Trigonal Ag6Cu from first principles

The starting structure is a calculated one from the Open Quantum Materials Database.

Our DFT code relaxed the cell in r2SCAN, with our DFT code's soft PAW datasets, plane waves to 500 eV, Gaussian smearing of 0.1 eV. A copy was also relaxed with PBEsol (our DFT code) and the machine-learned potential PET-OMAD-S.

Computing times, on virtual CPUs of a shared AMD EPYC server
Method | k-points | One run
r2SCAN (our DFT code) | 8×8×8 | 76 s on 1 CPU
r2SCAN (VASP) | 8×8×8 | not given
PBEsol (our DFT code) | 8×8×8 | 49 s on 1 CPU
MGGAC (VASP) | 8×8×8 | not given
r2SCAN+SOC (our DFT code) | 8×8×8 | 2.5 min on 4 CPUs
HSE06 (our DFT code) | 8×8×8 | 91 s on 12 CPUs
PET-OMAD-S | n/a | under 1 s on 1 CPU
One run is the wall time to compute the 7-atom cell from scratch, at fixed geometry with those k-points, plus any analysis of its bands, orbitals and charges, which differs between methods.

The density of states is a broadened average over interpolated bands, and can be 20% or more from the value at the Fermi level itself.

The crystal is trigonal (R-3). Its primitive cell in JSON:
{"lattice_angstrom": [[3.7829, 2.1841, 2.3315], [-3.7829, 2.1841, 2.3315], [0.0, -4.3681, 2.3315]], "species": ["Cu", "Ag", "Ag", "Ag", "Ag", "Ag", "Ag"], "fractional": [[0.0, 0.0, 0.0], [0.7218, 0.8592, 0.4321], [0.2782, 0.1408, 0.5679], [0.4321, 0.7218, 0.8592], [0.5679, 0.2782, 0.1408], [0.8592, 0.4321, 0.7218], [0.1408, 0.5679, 0.2782]]}

Property | r2SCAN | PBEsol | PET-OMAD-S
Formation energy (eV/atom) | 0.055 | 0.048 | 0.046
Volume per atom (Å³) | 16.51 | 15.96 | 15.92
Bulk modulus (GPa) | n/a | 123 | 116
Density of states at E_F (states/eV per atom) | 0.26 | 0.26 | n/a
Shear modulus (GPa) | n/a | 31 | 36
Debye temperature from elasticity (K) | n/a | 227 | 245
Highest phonon at Γ (cm⁻¹) | n/a | 177 | 176

It has no band gap in r2SCAN. It has none in HSE06 either.

At 0 K, PBEsol finds no imaginary vibration at the zone centre. In r2SCAN it is unstable against its elements.